Crystal record: Cd5Hg3S8 (P3m1)

The starting structure is that of CdS (P6_3mc), with 3/8 of the Cd replaced by Hg in one ordered arrangement.

We optimised the atoms and lattice with plane-wave HSE06 in our DFT code, keeping the symmetry. For comparison we relaxed it with r2SCAN (our DFT code) and r2SCAN+D3(BJ)-ATM+SOC (our DFT code).

Computing times, on virtual CPUs of a shared AMD EPYC server
Method | k-points | One run
HSE06 (our DFT code) | 4×4×1 | 61 s on 2 CPUs
r2SCAN (our DFT code) | 7×7×1 | 64 s on 1 CPU
r2SCAN+D3(BJ)-ATM+SOC (our DFT code) | 7×7×1 | 1.7 min on 4 CPUs
r2SCAN50 (VASP) | 4×4×1 | not given
One run is the wall time to compute the 16-atom cell from scratch, at fixed geometry with those k-points, plus any analysis of its bands, orbitals and charges, which differs between methods. Semilocal runs correct the energies, forces and stresses of HSE06 (our DFT code) for a coarse k-mesh, and a single run's time leaves them out.

The formation energy's elemental references include the S8 molecule. The HSE06 k-mesh is coarse, which can put its gap about 0.05 eV off.

The crystal is trigonal (P3m1). Its primitive cell in POSCAR format:
Cd5Hg3S8
1.0
-2.0892 3.6186 0
-2.0892 -3.6186 0
0 0 27.1752
S Cd Hg
8 5 3
Direct
0 0 0.2202
0.6667 0.3333 0.0942
0 0 0.469
0.6667 0.3333 0.3445
0 0 0.7193
0.6667 0.3333 0.595
0 0 0.9682
0.6667 0.3333 0.8437
0 0 0.3748
0.6667 0.3333 0.2504
0 0 0.6252
0 0 0.874
0.6667 0.3333 0.7497
0 0 0.1256
0.6667 0.3333 0.9996
0.6667 0.3333 0.5005

Method | Band gap (eV) | Formation energy (eV/atom) | Volume per atom (Å³) | Harmonic-mean electron mass (m_e)
HSE06 | 1.23 | −0.585 | 25.68 | n/a
r2SCAN | 0.66 | −0.601 | 25.64 | 0.094
r2SCAN+D3(BJ)-ATM+SOC | 0.64 | −0.639 | 25.22 | 0.096

In HSE06 the gap is direct. r2SCAN50 typically makes a semiconductor's gap 2.2 eV too wide. The hybrid r2SCAN50 in the program VASP disagrees on the band gap, giving 3.67 eV. All-electron LDA (VWN) in the program FLEUR disagrees on the band gap, giving 0.09 eV.

At 0 K, HSE06 finds no imaginary vibration at the zone centre.